Crystal record: CaMg5N4 (C2)

CaMg5N4 was modelled from Ca3N2 (R-3c) by replacing 83.3% of the Ca by Mg in an ordered pattern.

Structure relaxed by r2SCAN in a DFT program. Also run on that structure: the hybrid HSE06. Relaxed separately: PBEsol and r2SCAN+D4.

Computing times, on virtual CPUs of a shared AMD EPYC server
Method | k-points | One run
r2SCAN | 5×5×5 | 52 s on 1 CPU
PBEsol | 5×5×5 | 28 s on 1 CPU
r2SCAN+D4 | 5×5×5 | 26 s on 1 CPU
HSE06 | 3×3×3 | 42 s on 1 CPU
One run is the wall time to compute the 10-atom cell from scratch, at fixed geometry with those k-points, plus any analysis of its bands, orbitals and charges, which differs between methods.

data_CaMg5N4
_symmetry_space_group_name_H-M 'C2'
_symmetry_Int_Tables_number 5
_cell_length_a 9.475
_cell_length_b 5.587
_cell_length_c 6.019
_cell_angle_alpha 90
_cell_angle_beta 125.92
_cell_angle_gamma 90
loop_
_atom_site_label
_atom_site_fract_x
_atom_site_fract_y
_atom_site_fract_z
N1 0.1069 0.7609 0.331
N2 0.1142 0.2346 0.8057
Mg1 0.3533 0.4013 0.0097
Mg2 0.1471 0.1033 0.5022
Ca1 0 0.4438 0
Mg3 0 0.556 0.5

Ca has 4 N at 2.32 to 2.40 Å; Mg has 4 N at 2.06 to 2.42 Å.

At 0 K, r2SCAN finds no imaginary vibration at the zone centre. Its r2SCAN energy of mixing from Ca3N2 and Mg3N2 in the R-3c structure is +27 meV/atom.

Property | Method and value
Band gap (eV) | r2SCAN gives 1.64, HSE06 gives 2.11, PBEsol gives 1.09, r2SCAN+D4 gives 1.68
Formation energy (eV/atom) | r2SCAN gives −0.849, PBEsol gives −0.766
Volume per atom (Å³) | r2SCAN gives 12.90, PBEsol gives 12.90, r2SCAN+D4 gives 12.80
Mean static permittivity | r2SCAN gives 13.8, r2SCAN+D4 gives 13.7
Bulk modulus (GPa) | PBEsol gives 106
Harmonic-mean electron mass (m_e) | r2SCAN gives 0.203, PBEsol gives 0.167, r2SCAN+D4 gives 0.206
Harmonic-mean hole mass (m_e) | r2SCAN+D4 gives 0.54

In r2SCAN the gap is direct; the valence edge is mainly N p; the conduction edge is mainly N s and Mg s.